Relaxed structures: MgV2O5

Hydrostatic pressure was applied to MgV2O5. The atoms and the lattice relaxed at each pressure.

MgV2O5 (Cmcm), at 3 GPa, spin-polarized, relaxed in r2SCAN (VASP):
{"group": "Cmcm", "cell": {"a": 3.654, "b": 9.89, "c": 10.884}, "sites": [["Mg", "4c", 0, 0.114, 0.75], ["O", "4c", 0, 0.3008, 0.25], ["O", "8f", 0, 0.0354, 0.1259], ["O", "8f", 0, 0.239, 0.5782], ["V", "8f", 0, 0.1971, 0.0971]]}

MgV2O5 (Cmcm), at 3 GPa, spin-polarized, relaxed in PBEsol (Quantum ESPRESSO):
{"group": "Cmcm", "cell": {"a": 3.641, "b": 9.902, "c": 10.858}, "sites": [["Mg", "4c", 0, 0.1118, 0.75], ["O", "4c", 0, 0.3019, 0.25], ["O", "8f", 0, 0.0373, 0.1251], ["O", "8f", 0, 0.2391, 0.5774], ["V", "8f", 0, 0.1986, 0.0974]]}

MgV2O5 (Cmcm), at 6 GPa, spin-polarized, relaxed in r2SCAN (VASP):
{"group": "Cmcm", "cell": {"a": 3.644, "b": 9.779, "c": 10.781}, "sites": [["Mg", "4c", 0, 0.1175, 0.75], ["O", "4c", 0, 0.2989, 0.25], ["O", "8f", 0, 0.0311, 0.1248], ["O", "8f", 0, 0.2418, 0.5787], ["V", "8f", 0, 0.1946, 0.0966]]}

MgV2O5 (Cmcm), at 6 GPa, spin-polarized, relaxed in PBEsol (Quantum ESPRESSO):
{"group": "Cmcm", "cell": {"a": 3.629, "b": 9.787, "c": 10.757}, "sites": [["Mg", "4c", 0, 0.1149, 0.75], ["O", "4c", 0, 0.3003, 0.25], ["O", "8f", 0, 0.0332, 0.1239], ["O", "8f", 0, 0.2415, 0.5779], ["V", "8f", 0, 0.1963, 0.097]]}

MgV2O5 (Cmcm), at 9 GPa, spin-polarized, relaxed in r2SCAN (VASP):
{"group": "Cmcm", "cell": {"a": 3.637, "b": 9.673, "c": 10.68}, "sites": [["Mg", "4c", 0, 0.1217, 0.75], ["O", "4c", 0, 0.2964, 0.25], ["O", "8f", 0, 0.0264, 0.1239], ["O", "8f", 0, 0.2454, 0.5791], ["V", "8f", 0, 0.1916, 0.096]]}

MgV2O5 (Cmcm), at 9 GPa, spin-polarized, relaxed in PBEsol (Quantum ESPRESSO):
{"group": "Cmcm", "cell": {"a": 3.619, "b": 9.677, "c": 10.663}, "sites": [["Mg", "4c", 0, 0.1186, 0.75], ["O", "4c", 0, 0.2982, 0.25], ["O", "8f", 0, 0.0288, 0.123], ["O", "8f", 0, 0.2445, 0.5784], ["V", "8f", 0, 0.1937, 0.0964]]}

MgV2O5 (Cmcm), at 12 GPa, spin-polarized, relaxed in r2SCAN (VASP):
{"group": "Cmcm", "cell": {"a": 3.638, "b": 9.55, "c": 10.569}, "sites": [["Mg", "4c", 0, 0.1283, 0.75], ["O", "4c", 0, 0.2919, 0.25], ["O", "8f", 0, 0.0198, 0.1231], ["O", "8f", 0, 0.2515, 0.5792], ["V", "8f", 0, 0.1869, 0.0948]]}

MgV2O5 (Cmcm), at 12 GPa, spin-polarized, relaxed in PBEsol (Quantum ESPRESSO):
{"group": "Cmcm", "cell": {"a": 3.616, "b": 9.563, "c": 10.565}, "sites": [["Mg", "4c", 0, 0.1231, 0.75], ["O", "4c", 0, 0.2957, 0.25], ["O", "8f", 0, 0.024, 0.1222], ["O", "8f", 0, 0.2488, 0.5786], ["V", "8f", 0, 0.1907, 0.0957]]}
